Relaxed structures: Al6P3AsSb2

A uniaxial stress strained Al6P3AsSb2 along [0001]. Positive strain is tensile. Indices refer to the conventional cell of the ordered crystal (P3m1). The atoms and the rest of the lattice relaxed, so that the only stress is the imposed one.

Al6P3AsSb2 (P3m1), relaxed in r2SCAN (VASP):
{"group": "P3m1", "cell": {"a": 4.045, "c": 20.062}, "sites": [["Al", "1a", 0, 0, 0.1695], ["Al", "1a", 0, 0, 0.51], ["Al", "1a", 0, 0, 0.8198], ["Al", "1c", "2/3", "1/3", 0.3556], ["Al", "1c", "2/3", "1/3", 0.6651], ["Al", "1c", "2/3", "1/3", 0.9831], ["As", "1a", 0, 0, 0.943], ["P", "1a", 0, 0, 0.6288], ["P", "1c", "2/3", "1/3", 0.474], ["P", "1c", "2/3", "1/3", 0.7839], ["Sb", "1a", 0, 0, 0.3016], ["Sb", "1c", "2/3", "1/3", 0.1159]]}

Al6P3AsSb2 (P3m1), relaxed in PBEsol (VASP):
{"group": "P3m1", "cell": {"a": 4.041, "c": 20.026}, "sites": [["Al", "1a", 0, 0, 0.1696], ["Al", "1a", 0, 0, 0.5101], ["Al", "1a", 0, 0, 0.8192], ["Al", "1c", "2/3", "1/3", 0.356], ["Al", "1c", "2/3", "1/3", 0.6648], ["Al", "1c", "2/3", "1/3", 0.9829], ["As", "1a", 0, 0, 0.9427], ["P", "1a", 0, 0, 0.6291], ["P", "1c", "2/3", "1/3", 0.4747], ["P", "1c", "2/3", "1/3", 0.7839], ["Sb", "1a", 0, 0, 0.3017], ["Sb", "1c", "2/3", "1/3", 0.1156]]}

Al6P3AsSb2 (P3m1), relaxed in mBEEF (VASP):
{"group": "P3m1", "cell": {"a": 4.041, "c": 20.015}, "sites": [["Al", "1a", 0, 0, 0.1694], ["Al", "1a", 0, 0, 0.5099], ["Al", "1a", 0, 0, 0.8199], ["Al", "1c", "2/3", "1/3", 0.3552], ["Al", "1c", "2/3", "1/3", 0.665], ["Al", "1c", "2/3", "1/3", 0.9833], ["As", "1a", 0, 0, 0.9432], ["P", "1a", 0, 0, 0.6288], ["P", "1c", "2/3", "1/3", 0.4737], ["P", "1c", "2/3", "1/3", 0.7839], ["Sb", "1a", 0, 0, 0.3016], ["Sb", "1c", "2/3", "1/3", 0.1162]]}

Al6P3AsSb2 (P3m1), relaxed in revTPSS (VASP):
{"group": "P3m1", "cell": {"a": 4.047, "c": 20.069}, "sites": [["Al", "1a", 0, 0, 0.1696], ["Al", "1a", 0, 0, 0.51], ["Al", "1a", 0, 0, 0.8195], ["Al", "1c", "2/3", "1/3", 0.3559], ["Al", "1c", "2/3", "1/3", 0.6649], ["Al", "1c", "2/3", "1/3", 0.983], ["As", "1a", 0, 0, 0.9428], ["P", "1a", 0, 0, 0.629], ["P", "1c", "2/3", "1/3", 0.4745], ["P", "1c", "2/3", "1/3", 0.7839], ["Sb", "1a", 0, 0, 0.3016], ["Sb", "1c", "2/3", "1/3", 0.1156]]}

Al6P3AsSb2 (P3m1), -0.5% uniaxial strain along [0001], relaxed in r2SCAN (VASP):
{"group": "P3m1", "cell": {"a": 4.049, "c": 19.962}, "sites": [["Al", "1a", 0, 0, 0.1693], ["Al", "1a", 0, 0, 0.5098], ["Al", "1a", 0, 0, 0.8196], ["Al", "1c", "2/3", "1/3", 0.3555], ["Al", "1c", "2/3", "1/3", 0.665], ["Al", "1c", "2/3", "1/3", 0.9829], ["As", "1a", 0, 0, 0.9431], ["P", "1a", 0, 0, 0.629], ["P", "1c", "2/3", "1/3", 0.4742], ["P", "1c", "2/3", "1/3", 0.7841], ["Sb", "1a", 0, 0, 0.3016], ["Sb", "1c", "2/3", "1/3", 0.1159]]}

Al6P3AsSb2 (P3m1), -0.5% uniaxial strain along [0001], relaxed in PBEsol (VASP):
{"group": "P3m1", "cell": {"a": 4.046, "c": 19.926}, "sites": [["Al", "1a", 0, 0, 0.1694], ["Al", "1a", 0, 0, 0.5099], ["Al", "1a", 0, 0, 0.819], ["Al", "1c", "2/3", "1/3", 0.356], ["Al", "1c", "2/3", "1/3", 0.6647], ["Al", "1c", "2/3", "1/3", 0.9827], ["As", "1a", 0, 0, 0.9428], ["P", "1a", 0, 0, 0.6293], ["P", "1c", "2/3", "1/3", 0.4749], ["P", "1c", "2/3", "1/3", 0.784], ["Sb", "1a", 0, 0, 0.3018], ["Sb", "1c", "2/3", "1/3", 0.1157]]}

Al6P3AsSb2 (P3m1), -0.5% uniaxial strain along [0001], relaxed in mBEEF (VASP):
{"group": "P3m1", "cell": {"a": 4.045, "c": 19.915}, "sites": [["Al", "1a", 0, 0, 0.1692], ["Al", "1a", 0, 0, 0.5098], ["Al", "1a", 0, 0, 0.8197], ["Al", "1c", "2/3", "1/3", 0.3551], ["Al", "1c", "2/3", "1/3", 0.6649], ["Al", "1c", "2/3", "1/3", 0.9832], ["As", "1a", 0, 0, 0.9434], ["P", "1a", 0, 0, 0.629], ["P", "1c", "2/3", "1/3", 0.4739], ["P", "1c", "2/3", "1/3", 0.7841], ["Sb", "1a", 0, 0, 0.3017], ["Sb", "1c", "2/3", "1/3", 0.1163]]}

Al6P3AsSb2 (P3m1), -0.5% uniaxial strain along [0001], relaxed in revTPSS (VASP):
{"group": "P3m1", "cell": {"a": 4.052, "c": 19.968}, "sites": [["Al", "1a", 0, 0, 0.1694], ["Al", "1a", 0, 0, 0.5099], ["Al", "1a", 0, 0, 0.8193], ["Al", "1c", "2/3", "1/3", 0.3558], ["Al", "1c", "2/3", "1/3", 0.6648], ["Al", "1c", "2/3", "1/3", 0.9827], ["As", "1a", 0, 0, 0.943], ["P", "1a", 0, 0, 0.6292], ["P", "1c", "2/3", "1/3", 0.4747], ["P", "1c", "2/3", "1/3", 0.7841], ["Sb", "1a", 0, 0, 0.3017], ["Sb", "1c", "2/3", "1/3", 0.1157]]}

Al6P3AsSb2 (P3m1), +0.5% uniaxial strain along [0001], relaxed in r2SCAN (VASP):
{"group": "P3m1", "cell": {"a": 4.041, "c": 20.163}, "sites": [["Al", "1a", 0, 0, 0.1696], ["Al", "1a", 0, 0, 0.5101], ["Al", "1a", 0, 0, 0.8199], ["Al", "1c", "2/3", "1/3", 0.3557], ["Al", "1c", "2/3", "1/3", 0.6652], ["Al", "1c", "2/3", "1/3", 0.9832], ["As", "1a", 0, 0, 0.9428], ["P", "1a", 0, 0, 0.6287], ["P", "1c", "2/3", "1/3", 0.4739], ["P", "1c", "2/3", "1/3", 0.7838], ["Sb", "1a", 0, 0, 0.3015], ["Sb", "1c", "2/3", "1/3", 0.1158]]}

Al6P3AsSb2 (P3m1), +0.5% uniaxial strain along [0001], relaxed in PBEsol (VASP):
{"group": "P3m1", "cell": {"a": 4.037, "c": 20.126}, "sites": [["Al", "1a", 0, 0, 0.1698], ["Al", "1a", 0, 0, 0.5102], ["Al", "1a", 0, 0, 0.8194], ["Al", "1c", "2/3", "1/3", 0.3561], ["Al", "1c", "2/3", "1/3", 0.6649], ["Al", "1c", "2/3", "1/3", 0.9831], ["As", "1a", 0, 0, 0.9426], ["P", "1a", 0, 0, 0.6289], ["P", "1c", "2/3", "1/3", 0.4744], ["P", "1c", "2/3", "1/3", 0.7837], ["Sb", "1a", 0, 0, 0.3016], ["Sb", "1c", "2/3", "1/3", 0.1156]]}

Al6P3AsSb2 (P3m1), +0.5% uniaxial strain along [0001], relaxed in mBEEF (VASP):
{"group": "P3m1", "cell": {"a": 4.037, "c": 20.115}, "sites": [["Al", "1a", 0, 0, 0.1695], ["Al", "1a", 0, 0, 0.51], ["Al", "1a", 0, 0, 0.82], ["Al", "1c", "2/3", "1/3", 0.3553], ["Al", "1c", "2/3", "1/3", 0.6652], ["Al", "1c", "2/3", "1/3", 0.9835], ["As", "1a", 0, 0, 0.9431], ["P", "1a", 0, 0, 0.6287], ["P", "1c", "2/3", "1/3", 0.4736], ["P", "1c", "2/3", "1/3", 0.7838], ["Sb", "1a", 0, 0, 0.3015], ["Sb", "1c", "2/3", "1/3", 0.1161]]}

Al6P3AsSb2 (P3m1), +0.5% uniaxial strain along [0001], relaxed in revTPSS (VASP):
{"group": "P3m1", "cell": {"a": 4.043, "c": 20.169}, "sites": [["Al", "1a", 0, 0, 0.1697], ["Al", "1a", 0, 0, 0.5101], ["Al", "1a", 0, 0, 0.8196], ["Al", "1c", "2/3", "1/3", 0.356], ["Al", "1c", "2/3", "1/3", 0.6651], ["Al", "1c", "2/3", "1/3", 0.9832], ["As", "1a", 0, 0, 0.9427], ["P", "1a", 0, 0, 0.6288], ["P", "1c", "2/3", "1/3", 0.4743], ["P", "1c", "2/3", "1/3", 0.7838], ["Sb", "1a", 0, 0, 0.3014], ["Sb", "1c", "2/3", "1/3", 0.1155]]}

Al6P3AsSb2 (P3m1), +1% uniaxial strain along [0001], relaxed in r2SCAN (VASP):
{"group": "P3m1", "cell": {"a": 4.037, "c": 20.263}, "sites": [["Al", "1a", 0, 0, 0.1698], ["Al", "1a", 0, 0, 0.5102], ["Al", "1a", 0, 0, 0.82], ["Al", "1c", "2/3", "1/3", 0.3559], ["Al", "1c", "2/3", "1/3", 0.6653], ["Al", "1c", "2/3", "1/3", 0.9834], ["As", "1a", 0, 0, 0.9427], ["P", "1a", 0, 0, 0.6285], ["P", "1c", "2/3", "1/3", 0.4737], ["P", "1c", "2/3", "1/3", 0.7836], ["Sb", "1a", 0, 0, 0.3014], ["Sb", "1c", "2/3", "1/3", 0.1157]]}

Al6P3AsSb2 (P3m1), +1% uniaxial strain along [0001], relaxed in PBEsol (VASP):
{"group": "P3m1", "cell": {"a": 4.033, "c": 20.226}, "sites": [["Al", "1a", 0, 0, 0.1699], ["Al", "1a", 0, 0, 0.5103], ["Al", "1a", 0, 0, 0.8195], ["Al", "1c", "2/3", "1/3", 0.3562], ["Al", "1c", "2/3", "1/3", 0.6651], ["Al", "1c", "2/3", "1/3", 0.9833], ["As", "1a", 0, 0, 0.9424], ["P", "1a", 0, 0, 0.6287], ["P", "1c", "2/3", "1/3", 0.4742], ["P", "1c", "2/3", "1/3", 0.7835], ["Sb", "1a", 0, 0, 0.3015], ["Sb", "1c", "2/3", "1/3", 0.1155]]}

Al6P3AsSb2 (P3m1), +1% uniaxial strain along [0001], relaxed in mBEEF (VASP):
{"group": "P3m1", "cell": {"a": 4.033, "c": 20.215}, "sites": [["Al", "1a", 0, 0, 0.1697], ["Al", "1a", 0, 0, 0.5101], ["Al", "1a", 0, 0, 0.8201], ["Al", "1c", "2/3", "1/3", 0.3554], ["Al", "1c", "2/3", "1/3", 0.6653], ["Al", "1c", "2/3", "1/3", 0.9837], ["As", "1a", 0, 0, 0.943], ["P", "1a", 0, 0, 0.6285], ["P", "1c", "2/3", "1/3", 0.4734], ["P", "1c", "2/3", "1/3", 0.7836], ["Sb", "1a", 0, 0, 0.3014], ["Sb", "1c", "2/3", "1/3", 0.1161]]}

Al6P3AsSb2 (P3m1), +1% uniaxial strain along [0001], relaxed in revTPSS (VASP):
{"group": "P3m1", "cell": {"a": 4.039, "c": 20.269}, "sites": [["Al", "1a", 0, 0, 0.1699], ["Al", "1a", 0, 0, 0.5102], ["Al", "1a", 0, 0, 0.8198], ["Al", "1c", "2/3", "1/3", 0.3561], ["Al", "1c", "2/3", "1/3", 0.6652], ["Al", "1c", "2/3", "1/3", 0.9833], ["As", "1a", 0, 0, 0.9425], ["P", "1a", 0, 0, 0.6286], ["P", "1c", "2/3", "1/3", 0.4741], ["P", "1c", "2/3", "1/3", 0.7836], ["Sb", "1a", 0, 0, 0.3013], ["Sb", "1c", "2/3", "1/3", 0.1155]]}

Al6P3AsSb2 (P3m1), +1% uniaxial strain along [0001], other dimensions held, relaxed in r2SCAN (VASP):
{"group": "P3m1", "cell": {"a": 4.045, "c": 20.263}, "sites": [["Al", "1a", 0, 0, 0.1697], ["Al", "1a", 0, 0, 0.5101], ["Al", "1a", 0, 0, 0.82], ["Al", "1c", "2/3", "1/3", 0.3558], ["Al", "1c", "2/3", "1/3", 0.6653], ["Al", "1c", "2/3", "1/3", 0.9834], ["As", "1a", 0, 0, 0.9428], ["P", "1a", 0, 0, 0.6285], ["P", "1c", "2/3", "1/3", 0.4737], ["P", "1c", "2/3", "1/3", 0.7836], ["Sb", "1a", 0, 0, 0.3015], ["Sb", "1c", "2/3", "1/3", 0.1158]]}

Al6P3AsSb2 (P3m1), +1% uniaxial strain along [0001], other dimensions held, relaxed in PBEsol (VASP):
{"group": "P3m1", "cell": {"a": 4.041, "c": 20.226}, "sites": [["Al", "1a", 0, 0, 0.1699], ["Al", "1a", 0, 0, 0.5102], ["Al", "1a", 0, 0, 0.8195], ["Al", "1c", "2/3", "1/3", 0.3561], ["Al", "1c", "2/3", "1/3", 0.665], ["Al", "1c", "2/3", "1/3", 0.9833], ["As", "1a", 0, 0, 0.9425], ["P", "1a", 0, 0, 0.6287], ["P", "1c", "2/3", "1/3", 0.4743], ["P", "1c", "2/3", "1/3", 0.7836], ["Sb", "1a", 0, 0, 0.3015], ["Sb", "1c", "2/3", "1/3", 0.1156]]}

Al6P3AsSb2 (P3m1), +1% uniaxial strain along [0001], other dimensions held, relaxed in mBEEF (VASP):
{"group": "P3m1", "cell": {"a": 4.041, "c": 20.215}, "sites": [["Al", "1a", 0, 0, 0.1696], ["Al", "1a", 0, 0, 0.5101], ["Al", "1a", 0, 0, 0.8201], ["Al", "1c", "2/3", "1/3", 0.3553], ["Al", "1c", "2/3", "1/3", 0.6652], ["Al", "1c", "2/3", "1/3", 0.9836], ["As", "1a", 0, 0, 0.943], ["P", "1a", 0, 0, 0.6285], ["P", "1c", "2/3", "1/3", 0.4734], ["P", "1c", "2/3", "1/3", 0.7836], ["Sb", "1a", 0, 0, 0.3015], ["Sb", "1c", "2/3", "1/3", 0.1162]]}

Al6P3AsSb2 (P3m1), +1% uniaxial strain along [0001], other dimensions held, relaxed in revTPSS (VASP):
{"group": "P3m1", "cell": {"a": 4.047, "c": 20.269}, "sites": [["Al", "1a", 0, 0, 0.1698], ["Al", "1a", 0, 0, 0.5102], ["Al", "1a", 0, 0, 0.8197], ["Al", "1c", "2/3", "1/3", 0.356], ["Al", "1c", "2/3", "1/3", 0.6651], ["Al", "1c", "2/3", "1/3", 0.9833], ["As", "1a", 0, 0, 0.9426], ["P", "1a", 0, 0, 0.6287], ["P", "1c", "2/3", "1/3", 0.4741], ["P", "1c", "2/3", "1/3", 0.7836], ["Sb", "1a", 0, 0, 0.3014], ["Sb", "1c", "2/3", "1/3", 0.1156]]}
